Relaxed structures from a DFT study of interstitial Au in ZnInGaO4 (R3m)

They can include metastable forms and reference structures, such as a clean host or a free molecule. Learned potentials proposed many of the starting structures, and made any amorphous part.

A periodic cell (AuGa9In9O36Zn9, charge +3), relaxed in r2SCAN:
64
Lattice="-4.966 -8.6013 0 4.966 -8.6013 0 -1.6553 -4.7785 8.5883" pbc="T T T"
O 1.708 -12.457 0.116
Zn 0.013 -11.481 0.108
Zn -3.26 -5.925 0.128
Zn -1.466 -2.82 0.128
O -0.067 -15.301 0.471
O -1.684 -12.354 0.488
O -0.079 -9.574 0.487
O 3.283 -9.497 0.47
O 1.632 -6.68 0.504
O -3.389 -9.516 0.63
O -1.569 -6.775 0.575
O 0.112 -3.862 0.576
Ga -0.015 -15.086 2.324
O 1.693 -14.249 2.296
O 0.08 -11.518 2.341
O 3.254 -11.547 2.296
Ga 3.124 -9.649 2.323
O -1.7 -14.275 2.418
O 1.577 -8.596 2.417
Ga -1.667 -12.379 2.468
Ga -0.047 -9.574 2.467
Ga -1.62 -6.705 2.508
Ga 1.637 -6.682 2.461
Ga 0.029 -3.849 2.509
O -0.133 -17.128 2.573
O -3.306 -11.436 2.596
Ga -3.326 -9.55 2.579
O -1.683 -8.625 2.596
O 0.013 -5.744 2.557
Ga 1.669 -12.433 2.693
O 0.098 -14.997 4.3
O 3.103 -9.793 4.299
Au -0.769 -16.762 4.433
O -3.261 -15.324 4.441
O -5.037 -12.397 4.422
O -1.597 -12.383 4.412
O -0.009 -9.633 4.411
O -1.717 -6.647 4.421
O 1.647 -12.422 4.542
O -3.422 -9.496 4.552
In -3.313 -11.489 5.387
In -1.641 -8.593 5.386
In -0.008 -5.733 5.434
In -1.695 -14.218 5.524
In 1.53 -8.63 5.524
In 1.683 -14.311 5.624
In -0.026 -11.456 5.607
In 3.3 -11.509 5.623
O -1.491 -16.345 6.319
O -3.347 -13.384 6.538
O -0.017 -7.616 6.539
In 0.42 -17.446 6.634
O -0.034 -13.402 6.594
O -1.729 -10.472 6.553
O 1.655 -10.476 6.594
O -1.617 -4.803 6.592
O -4.944 -10.818 6.713
O -3.036 -7.516 6.713
Zn -3.383 -13.406 8.496
Zn 3.299 -13.375 8.51
Zn -0.098 -13.345 8.547
Zn -1.656 -10.516 8.51
Zn 1.573 -10.452 8.547
Zn -0.018 -7.578 8.498

A periodic cell (AuGa9In9O36Zn9, charge +1), relaxed in r2SCAN:
64
Lattice="-4.966 -8.6013 0 4.966 -8.6013 0 -1.6553 -4.7785 8.5883" pbc="T T T"
Zn -1.629 -14.299 0.003
Zn 1.593 -8.463 0.278
Zn -1.55 -2.989 0.269
O 0.052 -15.293 0.527
O -3.333 -9.538 0.536
O -1.649 -6.662 0.526
O 1.629 -12.463 0.568
O -1.629 -12.398 0.553
O -0.015 -9.569 0.58
O 1.678 -6.575 0.616
O 0.127 -3.858 0.614
O 3.371 -9.502 0.658
O 3.348 -11.48 2.445
O -1.652 -8.607 2.445
Ga -1.588 -6.72 2.444
Ga -0.001 -15.302 2.452
O -1.621 -14.311 2.493
Ga -1.637 -12.404 2.517
Ga 1.644 -12.359 2.472
O -0.002 -11.447 2.504
Ga -3.301 -9.546 2.508
O 1.649 -8.571 2.49
O 0.011 -5.728 2.538
O 0.026 -17.193 2.576
O 1.709 -14.314 2.627
O -3.275 -11.445 2.551
Ga -0.011 -9.554 2.552
Ga 3.333 -9.54 2.571
Ga 1.677 -6.639 2.567
Ga 0.062 -3.829 2.57
O -0.014 -15.281 4.41
O 1.648 -12.265 4.42
O -1.54 -6.802 4.423
O -1.691 -18.184 4.469
O -3.302 -15.292 4.483
O -4.974 -12.422 4.485
O -1.626 -12.429 4.473
O -3.275 -9.537 4.468
O 0.006 -9.546 4.482
In 1.828 -14.239 4.901
In -0.016 -17.244 5.451
In -1.698 -14.321 5.521
In -3.296 -11.461 5.526
In 3.314 -11.452 5.596
In -0.012 -11.431 5.563
In -1.633 -8.63 5.583
In 1.638 -8.606 5.56
In 0.022 -5.739 5.566
O -1.696 -4.803 6.503
O -1.681 -16.275 6.571
O -3.341 -13.366 6.605
O -4.969 -10.523 6.566
O -1.659 -10.518 6.605
O 1.649 -10.513 6.63
O -0.003 -7.639 6.618
O -0.316 -13.15 6.821
O -3.302 -8.072 6.829
Au 0.709 -14.89 7.06
Zn -1.653 -16.234 8.547
Zn -4.938 -10.503 8.496
Zn -1.631 -10.497 8.549
Zn -1.654 -4.786 8.49
Zn -4.921 -16.223 8.576
Zn -3.307 -13.387 8.567

A periodic cell (AuGa9In9O36Zn9, charge +2, atomic moments summing to 0.9 μB), relaxed in r2SCAN:
64
Lattice="-4.966 -8.6013 0 4.966 -8.6013 0 -1.6553 -4.7785 8.5883" pbc="T T T"
Zn 1.548 -8.597 0.019
Zn 3.205 -5.628 0.006
Zn -0.028 -11.52 0.053
Zn -1.389 -8.545 0.179
Au 4.2 -8.197 0.275
O 0.049 -14.99 0.592
O -1.713 -12.383 0.602
O 1.636 -12.421 0.617
O 3.073 -9.804 0.634
O -3.11 -9.625 0.626
O -1.639 -6.652 0.596
O 1.58 -6.675 0.593
O -0.01 -3.847 0.606
O 0.051 -9.646 0.651
O -0.081 -17.159 2.435
O -1.696 -14.315 2.502
O -1.644 -8.585 2.536
O 1.624 -8.594 2.536
Ga 1.648 -6.699 2.546
Ga -0.026 -15.192 2.63
O 1.639 -14.32 2.566
Ga -1.712 -12.408 2.574
Ga 1.606 -12.422 2.577
O -0.052 -11.483 2.591
O 3.273 -11.501 2.638
O -3.353 -11.443 2.571
Ga -0.011 -9.578 2.624
Ga 3.217 -9.61 2.634
Ga -3.32 -9.536 2.553
Ga -1.703 -6.684 2.553
Ga -0.023 -3.804 2.552
O -0.025 -5.74 2.683
O -1.691 -18.107 4.53
O -3.259 -15.321 4.498
O -0.075 -15.295 4.527
O -1.735 -12.455 4.541
O -4.995 -12.392 4.502
O 1.579 -12.431 4.53
O -3.397 -9.494 4.473
O -0.031 -9.531 4.548
O -1.785 -6.716 4.485
In -0.038 -5.792 5.166
In -3.363 -11.43 5.522
In 3.238 -11.421 5.489
In -0.06 -17.183 5.624
In -1.719 -14.333 5.633
In 1.564 -14.339 5.563
In -0.059 -11.465 5.568
In -1.712 -8.582 5.569
In 1.606 -8.578 5.642
O -1.711 -4.736 6.521
O -5.014 -10.536 6.62
O -1.727 -10.49 6.606
O 1.598 -10.5 6.642
O -3.36 -7.638 6.631
O -0.073 -7.521 6.598
O -1.709 -16.228 6.684
O -0.077 -13.37 6.659
O -3.488 -13.344 6.711
Zn -5.231 -13.429 7.699
Zn -1.663 -10.488 8.546
Zn -4.883 -10.429 8.56
Zn -3.327 -7.782 8.56
Zn -0.032 -7.669 8.574

A periodic cell (AuGa9In9O36Zn9, charge +3), relaxed in r2SCAN:
64
Lattice="-4.966 -8.6013 0 4.966 -8.6013 0 -1.6553 -4.7785 8.5883" pbc="T T T"
Zn -1.609 -14.414 0.006
Zn -3.238 -11.495 0.011
Zn -1.66 -8.635 0.004
Zn -3.251 -5.68 0.001
Zn 1.518 -8.382 0.052
Zn -0.249 -11.59 0.168
Au -1.063 -2.633 0.274
O 1.56 -12.363 0.528
O 0.047 -9.628 0.514
O 3.218 -9.352 0.524
O 0.067 -15.265 0.594
O -3.306 -9.605 0.585
O -1.657 -6.727 0.584
O 1.691 -6.612 0.648
O 0.188 -4.102 0.616
O -1.755 -12.572 0.659
O 3.523 -11.389 2.29
O 0.043 -17.21 2.54
Ga 0.079 -15.286 2.546
Ga 1.676 -12.41 2.47
O -0.006 -11.493 2.502
O -1.608 -8.643 2.48
O 1.652 -8.605 2.494
O 1.729 -14.311 2.553
Ga -1.636 -12.482 2.614
O -3.266 -11.492 2.573
Ga -3.26 -9.586 2.551
Ga 0.022 -9.589 2.561
Ga 3.323 -9.442 2.6
Ga -1.61 -6.734 2.551
Ga 1.694 -6.708 2.61
O 0.04 -5.798 2.631
O -1.596 -14.393 2.666
Ga 0.142 -3.932 2.665
O 1.774 -12.348 4.413
O -1.655 -18.209 4.489
O 0.124 -15.349 4.531
O -4.945 -12.431 4.542
O -1.581 -12.436 4.537
O -3.225 -9.557 4.516
O 0.064 -9.59 4.492
O -1.603 -6.765 4.512
O -3.264 -15.375 4.551
In 0.042 -17.295 5.408
In 1.779 -14.288 5.417
In -1.634 -14.358 5.463
In 0.069 -11.486 5.537
In -3.253 -11.495 5.602
In -1.561 -8.646 5.569
In 1.686 -8.649 5.6
In 0.049 -5.777 5.598
In 3.375 -11.475 5.651
O -3.254 -13.416 6.626
O -1.584 -10.555 6.614
O 1.692 -10.556 6.642
O -4.896 -10.474 6.622
O -1.618 -4.791 6.625
O -1.494 -16.257 6.68
O 0.066 -13.557 6.667
O 0.058 -7.689 6.657
O -3.138 -7.52 6.813
Zn 0.059 -15.48 7.698
Zn -1.669 -10.682 8.538
Zn -6.52 -13.309 8.577

A periodic cell (AuGa9In9O36Zn9, charge +2, atomic moments summing to 0.9 μB), relaxed in r2SCAN:
64
Lattice="-4.966 -8.6013 0 4.966 -8.6013 0 -1.6553 -4.7785 8.5883" pbc="T T T"
Zn -0.286 -5.793 0.121
Au -0.898 -13.96 0.197
O 1.664 -12.424 0.537
O -1.714 -12.117 0.525
O 3.276 -9.551 0.54
O 0.051 -9.506 0.541
O 1.527 -6.628 0.5
O 0.014 -3.864 0.499
O 0.217 -15.54 0.604
O -3.336 -9.513 0.587
O -1.769 -6.808 0.603
O -1.583 -14.283 2.397
O 3.33 -11.475 2.433
O 1.66 -14.335 2.525
Ga 1.681 -12.432 2.503
Ga -1.674 -12.333 2.544
O -3.347 -11.468 2.488
O 0.02 -11.463 2.541
Ga 3.313 -9.565 2.505
Ga 0.028 -9.53 2.489
O -1.657 -8.638 2.533
O 1.685 -8.55 2.524
Ga 1.655 -6.641 2.45
O -0.047 -5.741 2.466
Ga -0.012 -3.835 2.537
O 0 -17.241 2.596
Ga 0.062 -15.355 2.596
Ga -3.319 -9.567 2.555
Ga -1.683 -6.732 2.572
O -3.277 -15.211 4.408
O 1.721 -12.439 4.447
O 0.01 -9.551 4.437
O -1.639 -18.211 4.459
O -0.008 -15.282 4.495
O -4.953 -12.442 4.469
O -1.699 -12.436 4.459
O -3.286 -9.61 4.508
O -1.634 -6.704 4.493
In 0.018 -11.518 5.309
In 1.701 -8.557 5.356
In 0.009 -17.221 5.522
In 1.666 -14.343 5.545
In 3.341 -11.491 5.532
In -1.667 -8.608 5.488
In 0.018 -5.743 5.521
In -1.645 -14.324 5.579
In -3.314 -11.493 5.56
O 1.619 -10.452 6.526
O -1.662 -16.253 6.557
O -3.313 -13.395 6.617
O 0.018 -13.325 6.554
O -4.95 -10.526 6.603
O 0.032 -7.771 6.612
O -3.305 -7.657 6.594
O -1.638 -4.801 6.576
O -1.529 -10.494 6.66
Zn 0.153 -9.944 7.732
Zn -1.553 -16.133 8.497
Zn 0.032 -13.299 8.515
Zn -4.891 -10.506 8.546
Zn -1.695 -4.896 8.505
Zn 1.654 -16.235 8.558
Zn -3.318 -13.453 8.578
Zn -0.129 -7.481 8.566

A periodic cell (AuGa9In9O36Zn9, charge +2, atomic moments summing to 0.9 μB), relaxed in r2SCAN:
64
Lattice="-4.966 -8.6013 0 4.966 -8.6013 0 -1.6553 -4.7785 8.5883" pbc="T T T"
Zn 1.59 -14.285 0.03
Zn 3.238 -11.431 0.029
Zn -1.481 -8.43 0.304
Zn 1.602 -3.106 0.304
O -3.337 -9.545 0.515
O -0.035 -15.311 0.557
O -1.585 -12.483 0.636
O 1.612 -12.395 0.595
O 0.083 -9.582 0.632
O 3.312 -9.511 0.555
O 1.61 -6.66 0.611
O -1.662 -6.544 0.619
O -0.127 -3.884 0.621
O -3.308 -11.462 2.43
O -1.659 -8.6 2.426
O 0.047 -17.225 2.487
Ga -0.013 -15.311 2.525
O 1.601 -14.312 2.506
O 3.266 -11.424 2.508
Ga 3.324 -9.528 2.524
Ga -1.745 -6.668 2.525
Ga 1.658 -6.685 2.535
Ga -0.06 -3.747 2.524
O -1.666 -14.358 2.609
Ga -1.628 -12.442 2.583
Ga 1.631 -12.405 2.556
O -0.007 -11.457 2.638
Ga -3.297 -9.561 2.613
Ga 0.032 -9.562 2.581
O 1.673 -8.573 2.605
O -0.045 -5.702 2.713
O -1.608 -18.152 4.482
O -3.347 -15.267 4.549
O 0.024 -15.329 4.483
O -1.711 -12.41 4.504
O 1.699 -12.445 4.503
O -4.925 -12.243 4.456
O -3.286 -9.566 4.515
O -0.036 -9.505 4.503
O -1.783 -6.808 4.456
In -0.204 -5.609 4.966
In -1.569 -14.314 5.486
In 0.006 -11.465 5.514
In 1.684 -8.68 5.487
In 0.013 -17.205 5.576
In 1.629 -14.343 5.598
In -3.298 -11.423 5.637
In 3.306 -11.433 5.598
In -1.683 -8.626 5.638
O -1.585 -4.813 6.52
O -1.684 -16.224 6.603
O 0.027 -13.356 6.612
O -1.626 -10.524 6.622
O 1.653 -10.541 6.612
O -4.969 -10.498 6.657
O -3.319 -7.642 6.657
O -2.962 -13.174 6.864
O 0.003 -8.053 6.873
Au -4.003 -14.889 7.139
Zn 3.292 -13.366 8.514
Zn -1.657 -10.508 8.542
Zn -1.654 -16.244 8.584
Zn 0.01 -13.353 8.567
Zn 1.641 -10.533 8.568

A periodic cell (AuGa9In9O36Zn9, charge +1), relaxed in r2SCAN:
64
Lattice="-4.966 -8.6013 0 4.966 -8.6013 0 -1.6553 -4.7785 8.5883" pbc="T T T"
Zn -0.027 -11.426 0.009
Zn 1.638 -8.553 0.001
Zn 4.931 -8.573 0.011
Zn 1.03 -5.08 0.025
O 1.626 -12.385 0.537
O 3.285 -9.527 0.549
O -0.022 -15.298 0.627
O -1.745 -12.401 0.563
O -3.341 -9.499 0.621
O -0.027 -9.517 0.562
O 1.875 -6.665 0.595
O 0.081 -3.546 0.589
O -2.149 -6.954 0.691
O -0.038 -5.712 2.343
O -0.005 -17.169 2.54
Ga 1.627 -12.385 2.526
O -0.028 -11.436 2.475
O 3.269 -11.431 2.484
Ga 0 -9.517 2.528
Ga 3.3 -9.513 2.513
O 1.644 -8.554 2.477
Ga -1.71 -6.657 2.549
Ga 1.661 -6.649 2.541
Ga -0.047 -3.777 2.506
Ga -0.011 -15.256 2.584
O -1.647 -14.26 2.612
O 1.613 -14.265 2.564
Ga -1.671 -12.376 2.562
Ga -3.326 -9.513 2.566
O -3.324 -11.436 2.654
O -1.657 -8.588 2.661
O -0.106 -3.857 4.426
O -1.666 -18.115 4.46
O -0.01 -15.268 4.524
O -3.354 -15.237 4.456
O 1.634 -12.389 4.479
O -1.652 -12.33 4.539
O -3.327 -9.537 4.535
O 0.05 -9.532 4.456
O -1.672 -6.595 4.472
In -3.436 -11.493 5.332
In -1.646 -8.515 5.416
In -1.67 -14.295 5.528
In 0.043 -11.429 5.524
In 3.261 -11.438 5.507
In 1.659 -8.553 5.512
In -0.024 -17.164 5.581
In 1.628 -14.291 5.587
In -0.047 -5.704 5.552
O -1.692 -16.198 6.631
O -3.366 -13.382 6.552
O -0.033 -13.32 6.625
O -5.054 -10.502 6.564
O 1.682 -10.446 6.609
O -3.296 -7.62 6.597
O 0.006 -7.591 6.572
O -1.682 -4.73 6.634
O -1.258 -10.194 6.683
Au -2.614 -10.989 7.902
Zn -3.12 -19.073 8.529
Zn -0.19 -19.023 8.547
Zn -4.89 -16.018 8.484
Zn -3.341 -13.513 8.515
Zn 1.633 -16.208 8.555

A periodic cell (AuGa9In9O36Zn9, charge +3), relaxed in r2SCAN:
64
Lattice="-4.966 -8.6013 0 4.966 -8.6013 0 -1.6553 -4.7785 8.5883" pbc="T T T"
Zn 0.002 -11.466 0.013
Zn 1.571 -14.305 0.073
Zn 3.247 -11.403 0.074
O -3.19 -9.622 0.157
Zn -3.308 -11.725 0.29
Zn -1.428 -8.47 0.29
O 1.62 -6.667 0.489
O -0.08 -15.316 0.582
O 1.621 -12.399 0.588
O 3.297 -9.467 0.582
O -1.654 -6.579 0.617
O -0.092 -3.876 0.618
O -1.563 -12.533 0.68
O 0.143 -9.578 0.68
Ga 1.634 -6.674 2.338
O 0.127 -17.269 2.379
O -3.285 -11.39 2.398
O -1.705 -8.656 2.398
Ga -0.027 -15.335 2.534
O 1.586 -14.327 2.477
Ga 1.64 -12.408 2.538
O 3.274 -11.401 2.478
Ga 3.342 -9.5 2.535
Ga -1.774 -6.714 2.492
Ga -0.035 -3.7 2.493
Ga -1.63 -12.449 2.604
Ga 0.038 -9.561 2.604
O -0.002 -11.463 2.666
O -0.001 -5.73 2.701
O -1.745 -14.407 2.755
Ga -3.283 -9.568 2.809
O 1.676 -8.481 2.755
O -4.907 -12.178 4.413
O -1.836 -6.859 4.413
O -1.553 -18.136 4.476
O 0.037 -15.384 4.476
O 1.729 -12.462 4.473
O -1.734 -12.399 4.509
O -0.058 -9.495 4.509
O -3.303 -9.558 4.64
In -0.378 -5.514 4.851
O -3.495 -15.182 4.991
In -1.544 -14.326 5.454
In 0.01 -11.469 5.472
In 1.706 -8.698 5.455
In 1.616 -14.347 5.597
In 3.304 -11.421 5.596
In 0.009 -17.204 5.71
In -3.305 -11.446 5.702
In -1.67 -8.613 5.702
O -1.62 -4.794 6.51
O -1.665 -16.237 6.628
O 0.012 -13.354 6.565
O -1.609 -10.536 6.625
O 1.643 -10.53 6.566
O -4.987 -10.535 6.7
O -3.298 -7.609 6.7
O -2.975 -13.198 6.876
O 0.013 -8.02 6.876
Au -4.08 -14.843 6.961
Zn 0.017 -13.376 8.495
Zn -1.691 -10.489 8.53
Zn 1.662 -10.525 8.496
Zn -1.644 -4.779 8.537

A periodic cell (AuGa9In9O36Zn9, charge +2, atomic moments summing to 0.9 μB), relaxed in r2SCAN:
64
Lattice="-4.966 -8.6013 0 4.966 -8.6013 0 -1.6553 -4.7785 8.5883" pbc="T T T"
Zn -1.62 -14.414 0.024
Zn -3.203 -11.476 0.009
Zn -1.628 -8.611 0.014
Zn 1.55 -8.43 0.05
Zn -0.233 -11.561 0.159
Au -0.878 -2.537 0.229
O 1.581 -12.353 0.533
O 0.044 -9.617 0.542
O 0.083 -15.256 0.581
O -3.27 -9.576 0.586
O 3.269 -9.292 0.559
O -1.659 -6.703 0.582
O 1.677 -6.643 0.633
O -1.729 -12.555 0.651
O 0.269 -4.099 0.654
Ga 0.065 -15.285 2.528
Ga 1.696 -12.392 2.493
O -0.004 -11.496 2.507
O 3.423 -11.443 2.451
O -1.603 -8.63 2.489
O 1.655 -8.617 2.517
Ga -1.615 -6.72 2.549
O 0.049 -17.218 2.564
O -1.617 -14.386 2.592
O 1.723 -14.301 2.557
Ga -1.642 -12.481 2.618
O -3.267 -11.488 2.585
Ga -3.255 -9.584 2.551
Ga 0.023 -9.59 2.578
Ga 3.328 -9.495 2.584
Ga 1.687 -6.714 2.601
O 0.036 -5.795 2.637
Ga 0.101 -3.908 2.644
O -1.662 -18.188 4.502
O -3.258 -15.365 4.549
O 0.054 -15.314 4.479
O -1.587 -12.456 4.544
O -4.935 -12.444 4.544
O 1.719 -12.372 4.461
O -3.218 -9.588 4.499
O 0.051 -9.596 4.51
O -1.601 -6.763 4.503
In 0.049 -17.273 5.382
In 1.742 -14.318 5.402
In -1.636 -14.366 5.516
In -3.262 -11.499 5.591
In 0.054 -11.498 5.568
In 3.359 -11.482 5.618
In -1.588 -8.642 5.574
In 1.685 -8.643 5.604
In 0.042 -5.778 5.578
O -3.266 -13.415 6.639
O -1.6 -10.557 6.622
O -4.914 -10.486 6.602
O -3.31 -7.608 6.584
O -1.629 -4.806 6.608
O -1.505 -16.251 6.7
O 0.062 -13.566 6.68
O 1.688 -10.551 6.654
O 0.05 -7.684 6.654
Zn 0.172 -15.597 7.758
Zn -6.499 -13.294 8.553
Zn -1.663 -10.652 8.553
Zn -4.903 -10.433 8.564

A periodic cell (AuGa9In9O36Zn9, charge +3), relaxed in r2SCAN:
64
Lattice="-4.966 -8.6013 0 4.966 -8.6013 0 -1.6553 -4.7785 8.5883" pbc="T T T"
Zn -3.298 -11.474 0.009
Zn -4.803 -8.532 0.071
Zn -1.629 -3.039 0.057
Au 1.148 -8.3 0.278
O -0.12 -9.801 0.549
O -1.644 -6.695 0.517
O 1.813 -6.458 0.547
O 0.074 -15.25 0.558
O 1.662 -12.502 0.558
O -1.668 -12.416 0.587
O 3.525 -9.681 0.594
O -3.301 -9.596 0.586
O 0.038 -3.805 0.587
O 1.506 -8.512 2.272
O -1.666 -8.629 2.429
Ga -1.57 -6.735 2.438
O 0.022 -5.706 2.42
O -0.001 -17.168 2.525
Ga -0.021 -15.279 2.495
O -1.628 -14.3 2.545
Ga 1.64 -12.404 2.495
O -0.014 -11.507 2.54
O 3.285 -11.476 2.539
Ga 3.325 -9.56 2.502
O 1.707 -14.36 2.635
Ga -1.675 -12.41 2.559
O -3.325 -11.457 2.606
Ga -3.327 -9.554 2.559
Ga -0.109 -9.644 2.613
Ga 1.678 -6.55 2.614
Ga -0.009 -3.804 2.559
O 3.204 -9.486 4.396
O -1.481 -6.783 4.394
O -3.337 -15.298 4.488
O -0.068 -15.24 4.472
O -5.037 -12.459 4.509
O -1.663 -12.416 4.527
O 1.579 -12.384 4.475
O -3.315 -9.471 4.509
O -0.004 -9.528 4.488
In 1.77 -14.397 4.884
In -0.05 -17.162 5.497
In -3.348 -11.443 5.517
In 3.258 -11.436 5.489
In -1.722 -14.317 5.558
In -0.048 -11.413 5.561
In -1.667 -8.58 5.61
In 1.619 -8.577 5.59
In -0.02 -5.724 5.614
O -5.028 -10.471 6.535
O -1.667 -16.234 6.588
O -3.371 -13.351 6.626
O -1.707 -10.465 6.626
O 1.645 -10.504 6.583
O -0.03 -7.622 6.64
O -3.37 -7.439 6.6
O -1.86 -4.82 6.6
O -0.262 -13.227 6.849
Zn 1.372 -14.159 7.381
Zn -3.157 -19.028 8.517
Zn -1.652 -16.416 8.522
Zn -4.912 -10.54 8.472
Zn -3.37 -13.411 8.578
Zn -1.655 -10.441 8.581

A periodic cell (AuGa25In25O100Zn25, charge +3), relaxed in r2SCAN:
176
Lattice="-8.2766 -4.7785 8.5883 0 9.557 8.5883 -8.2766 4.7785 -8.5883" pbc="T T T"
Ga -6.72 3.746 -6.186
Ga -9.949 3.811 -6.063
O -8.296 4.778 -6.124
Ga -8.274 6.688 -6.064
O -6.82 3.674 -4.201
O -9.948 3.824 -4.114
O -8.25 6.673 -4.115
In -5.362 5.005 -3.783
In -13.246 1.915 -3.059
In -9.946 1.9 -3.081
In -9.942 7.651 -3.054
In -6.685 1.845 -3.009
In -3.29 1.785 -3.029
In -11.602 4.772 -3.04
In -8.363 4.768 -2.991
In -6.656 7.722 -2.991
In -8.279 10.526 -3.043
O -6.618 5.73 -2.1
O -8.299 2.848 -1.962
O -11.579 2.852 -1.988
O -9.963 5.752 -1.973
O -8.307 8.618 -1.973
O -5.024 2.516 -1.735
Au -4.124 4.289 -1.636
Zn -6.627 5.737 -0.074
Zn -8.319 2.847 0.006
Zn -11.553 2.878 -0.037
Zn -13.226 5.732 0.021
Zn -9.921 5.737 -0.003
Zn -11.578 8.596 0.046
Zn -8.273 8.589 -0.003
Zn -9.922 11.452 0.018
O -4.869 4.721 0.164
Zn -5.029 2.59 0.295
O -13.237 1.894 0.513
O -11.566 4.777 0.548
O -8.244 4.764 0.533
O -6.592 7.624 0.531
O -8.265 10.493 0.548
O -6.747 1.828 0.647
O -9.946 1.853 0.595
O -3.251 1.864 0.615
O -9.914 7.635 0.559
Ga -11.62 -0.939 2.256
Ga -13.225 2.033 2.402
O -4.978 2.919 2.427
O -6.506 5.668 2.379
O -3.362 5.718 2.426
Ga -4.985 -0.953 2.543
O -3.323 -0.008 2.543
O -14.908 2.882 2.464
O -11.561 2.895 2.463
Ga -14.897 4.796 2.526
Ga -11.556 4.803 2.512
Ga -8.237 4.773 2.518
O -13.227 5.728 2.509
O -9.885 5.724 2.498
Ga -13.244 7.647 2.517
Ga -9.92 7.638 2.511
Ga -6.597 7.613 2.517
O -11.578 8.595 2.495
O -8.246 8.564 2.498
Ga -11.589 10.512 2.517
Ga -8.283 10.472 2.511
O -6.634 11.43 2.462
O -9.92 11.456 2.51
Ga -8.316 -0.965 2.566
O -13.252 0.004 2.637
O -6.658 -0.018 2.577
Ga -9.953 1.905 2.553
Ga -6.676 1.888 2.603
Ga -3.28 1.894 2.579
O -8.312 2.869 2.556
O -1.643 2.86 2.565
Ga -1.626 4.761 2.578
Ga -3.318 7.704 2.602
O -4.986 8.63 2.553
Ga -4.973 10.533 2.552
O -10.055 -0.043 2.694
Ga -4.937 4.761 2.798
O -13.214 2.155 4.387
O -9.931 7.643 4.448
O -8.272 -0.963 4.506
O -4.969 -0.959 4.487
O -9.948 1.93 4.515
O -6.587 1.945 4.512
O -3.356 1.936 4.498
O -14.907 4.789 4.474
O -11.562 4.801 4.459
O -8.207 4.812 4.471
O -1.701 4.804 4.497
O -6.616 7.567 4.471
O -3.324 7.598 4.51
O -13.256 7.65 4.451
O -11.6 10.519 4.451
O -8.285 10.478 4.459
O -4.994 10.515 4.514
O -4.953 4.77 4.633
O -11.783 -0.846 5.01
In -13.241 5.749 5.507
In -9.911 5.754 5.511
In -14.904 8.6 5.529
In -11.592 8.602 5.491
In -8.285 8.57 5.51
In -8.258 -2.88 5.585
In -9.814 0.041 5.56
In -6.591 0 5.56
In -8.257 2.903 5.564
In -11.562 2.952 5.579
In -4.99 8.566 5.564
In -1.642 8.573 5.559
In -4.961 2.852 5.698
In -6.634 5.74 5.685
In -3.296 5.737 5.696
O -13.246 9.556 6.54
O -9.925 -1.918 6.616
O -6.612 -1.911 6.616
O -4.954 0.926 6.644
O -8.216 0.987 6.627
O -13.237 3.849 6.625
O -9.904 3.879 6.626
O -14.883 6.687 6.599
O -11.587 6.697 6.551
O -1.624 6.693 6.642
O -9.94 9.55 6.551
O -6.659 9.503 6.626
O -3.309 9.485 6.626
O -6.635 3.819 6.679
O -3.281 3.806 6.668
O -8.312 6.709 6.651
O -4.97 6.703 6.678
O -11.316 1.177 6.852
Zn -13.304 9.591 8.449
Zn -11.604 6.675 8.473
Zn -9.928 9.578 8.473
Zn -9.912 -1.924 8.594
Zn -6.647 -1.881 8.57
Zn -8.244 0.983 8.594
Zn -6.637 3.831 8.649
Zn -13.246 3.869 8.594
Zn -9.912 3.907 8.593
Zn -14.892 6.653 8.55
Zn -8.317 6.713 8.621
Zn -4.981 6.7 8.648
Zn -6.685 9.498 8.593
Zn -3.317 9.513 8.593
Zn -0.041 9.561 8.569
Zn -11.381 1.147 8.881
O -11.633 8.626 9.001
O -8.273 -2.872 9.142
O -4.973 2.866 9.147
O -3.313 5.741 9.146
O -14.881 8.602 9.1
O -9.863 -0.029 9.202
O -6.614 0.014 9.153
O -8.323 2.882 9.171
O -11.577 3.017 9.234
O -13.201 5.775 9.183
O -10.001 5.799 9.206
O -6.664 5.759 9.154
O -8.367 8.629 9.207
O -5.003 8.635 9.172
O -1.664 8.584 9.153
O -8.275 0.969 11.13
Ga -8.288 2.881 11.13
O -6.629 3.827 11.083
Ga -6.632 5.74 11.122
O -8.292 6.698 11.112
O -4.974 6.694 11.083
O -9.935 3.862 11.163
Ga -9.944 5.771 11.154
O -11.613 6.815 11.282
O -8.277 2.869 13.074
O -9.926 5.731 13.093
O -6.637 5.742 13.061
O -8.274 4.766 15.203
